Relaxed structures: BaPdZnGa

In BaPdZnGa, a fraction x of the Ga atoms was replaced by Si. Every composition used one cell of 12 atoms with 3 of these sites, and the atoms and the lattice relaxed.

BaPdZnGa (Cm), relaxed in r2SCAN (our DFT code):
{"group": "Cm", "cell": {"a": 7.656, "b": 4.419, "c": 6.356, "beta": 113.71}, "sites": [["Ba", "2a", 0.0003, 0, 0.0014], ["Ga", "2a", 0.0191, 0.5, 0.5573], ["Pd", "2a", 0.1876, 0, 0.5625], ["Zn", "2a", 0.3117, 0.5, 0.4349]]}

BaPdZnGa (Cm), relaxed in PBEsol (our DFT code):
{"group": "Cm", "cell": {"a": 7.61, "b": 4.392, "c": 6.247, "beta": 114.0}, "sites": [["Ba", "2a", 0.5, 0.5, 0.9995], ["Ga", "2a", 0.4785, 0, 0.4358], ["Pd", "2a", 0.3132, 0.5, 0.4397], ["Zn", "2a", 0.1896, 0, 0.5689]]}

BaPdZnGa (Cm), relaxed in optPBE-vdW (VASP):
{"group": "Cm", "cell": {"a": 7.786, "b": 4.495, "c": 6.333, "beta": 114.21}, "sites": [["Ba", "2a", 0.0012, 0, 0.0032], ["Ga", "2a", 0.4736, 0, 0.4209], ["Pd", "2a", 0.3123, 0.5, 0.4368], ["Zn", "2a", 0.1943, 0, 0.5829]]}

BaPdZnGa (Cm), relaxed in HSE06 (our DFT code):
{"group": "Cm", "cell": {"a": 7.719, "b": 4.457, "c": 6.383, "beta": 113.85}, "sites": [["Ba", "2a", 0.0001, 0, 0.0002], ["Ga", "2a", 0.4798, 0, 0.4392], ["Pd", "2a", 0.314, 0.5, 0.4421], ["Zn", "2a", 0.1875, 0, 0.5624]]}

Ba3Pd3Zn3Ga2Si (Cm), relaxed in PBEsol (our DFT code):
{"group": "Cm", "cell": {"a": 7.56, "b": 13.106, "c": 6.226, "beta": 113.93}, "sites": [["Ba", "2a", 0.3324, 0, 0.9995], ["Ba", "4b", 0.3331, 0.335, 0.0001], ["Ga", "4b", 0.3152, 0.1668, 0.4456], ["Pd", "2a", 0.1351, 0, 0.437], ["Pd", "4b", 0.1525, 0.3389, 0.4407], ["Si", "2a", 0.3053, 0.5, 0.4163], ["Zn", "2a", 0.0188, 0.5, 0.5679], ["Zn", "4b", 0.0253, 0.1685, 0.5691]]}

Ba3Pd3Zn3Ga2Si (Cm), relaxed in optPBE-vdW (VASP):
{"group": "Cm", "cell": {"a": 7.721, "b": 13.411, "c": 6.322, "beta": 114.03}, "sites": [["Ba", "2a", 0.332, 0, 0.0027], ["Ba", "4b", 0.3348, 0.3344, 0.004], ["Ga", "4b", 0.3097, 0.1669, 0.4294], ["Pd", "2a", 0.1329, 0, 0.4365], ["Pd", "4b", 0.1539, 0.3402, 0.441], ["Si", "2a", 0.2981, 0.5, 0.3957], ["Zn", "2a", 0.0219, 0.5, 0.5807], ["Zn", "4b", 0.0311, 0.1691, 0.5837]]}

Ba3Pd3Zn3Ga2Si (Cm), relaxed in HSE06 (our DFT code):
{"group": "Cm", "cell": {"a": 7.669, "b": 13.354, "c": 6.318, "beta": 113.87}, "sites": [["Ba", "2a", 0.3339, 0, 0.0005], ["Ba", "4b", 0.3313, 0.3353, 0.0005], ["Ga", "4b", 0.3183, 0.1668, 0.4548], ["Pd", "2a", 0.1359, 0, 0.4421], ["Pd", "4b", 0.1551, 0.3397, 0.4454], ["Si", "2a", 0.3023, 0.5, 0.408], ["Zn", "2a", 0.0168, 0.5, 0.559], ["Zn", "4b", 0.0227, 0.1684, 0.5603]]}

Ba3Pd3Zn3GaSi2 (Cm), relaxed in HSE06 (our DFT code):
{"group": "Cm", "cell": {"a": 7.629, "b": 13.223, "c": 6.301, "beta": 113.81}, "sites": [["Ba", "2a", 0.1666, 0.5, 0.0058], ["Ba", "4b", 0.1681, 0.1692, 0.0019], ["Ga", "2a", 0.1503, 0, 0.4513], ["Pd", "2a", 0.4952, 0, 0.452], ["Pd", "4b", 0.4762, 0.3279, 0.4449], ["Si", "4b", 0.1411, 0.3335, 0.4237], ["Zn", "2a", 0.3595, 0.5, 0.5647], ["Zn", "4b", 0.3508, 0.1648, 0.5586]]}

BaPdZnSi (R3m), relaxed in r2SCAN (our DFT code):
{"group": "R3m", "cell": {"a": 4.332, "c": 17.36}, "sites": [["Ba", "3a", 0, 0, 0.0005], ["Pd", "3a", 0, 0, 0.8145], ["Si", "3a", 0, 0, 0.4778], ["Zn", "3a", 0, 0, 0.1885]]}

BaPdZnSi (started in R3m), relaxed in PBEsol (our DFT code):
{"group": "Cm", "cell": {"a": 7.44, "b": 4.298, "c": 6.224, "beta": 113.52}, "sites": [["Ba", "2a", 0.4995, 0.5, 0.9976], ["Pd", "2a", 0.186, 0, 0.5582], ["Si", "2a", 0.0237, 0.5, 0.5711], ["Zn", "2a", 0.3096, 0.5, 0.4292]]}

BaPdZnSi (started in R3m), relaxed in optPBE-vdW (VASP):
{"group": "Cm", "cell": {"a": 7.599, "b": 4.389, "c": 6.316, "beta": 113.64}, "sites": [["Ba", "2a", 0.0016, 0, 0.0052], ["Pd", "2a", 0.3142, 0.5, 0.4426], ["Si", "2a", 0.4721, 0, 0.4161], ["Zn", "2a", 0.1934, 0, 0.58]]}

BaPdZnSi (started in R3m), relaxed in HSE06 (our DFT code):
{"group": "Cm", "cell": {"a": 7.542, "b": 4.354, "c": 6.316, "beta": 113.44}, "sites": [["Ba", "2a", 0.4982, 0.5, 0.995], ["Pd", "2a", 0.1835, 0, 0.5503], ["Si", "2a", 0.0248, 0.5, 0.5744], ["Zn", "2a", 0.3122, 0.5, 0.4364]]}
